Trigonal Al5InN3P3 from first principles

Al5InN3P3 was derived from Ga2NP (P3m1; itself made from GaN by substitution) by replacing Ga by Al, then replacing 16.7% of the Al by In in an ordered pattern.

We optimised the atoms and lattice with plane-wave PBE, keeping the symmetry.

Computing times, on virtual CPUs of a shared Intel Xeon (Granite Rapids) server
Method | k-points | One run
PBE | 5×6×6 | 49 s on 1 CPU
One run is the wall time to compute the 12-atom cell from scratch, at fixed geometry with those k-points, plus any analysis of its bands, orbitals and charges, which differs between methods.

The formation energy's elemental references include orthorhombic P.

Trigonal, P31m (No. 157), with a = 6.110 Å, c = 5.943 Å
N 1a (0, 0, 0.903), 2b (1/3, 2/3, 0.873)
P 3c (0, 0.3628, 0.361)
In 1a (0, 0, 0.527)
Al 2b (1/3, 2/3, 0.553), 3c (0, 0.3327, 0.962)

In has 1 N at 2.23 and 3 P at 2.43 Å.

Its PBE energy of mixing from Al2NP and In2NP in the P3m1 structure is +53 meV/atom.

Method | Formation energy (eV/atom) | Volume per atom (Å³)
PBE | −0.483 | 16.01

It has no band gap in PBE.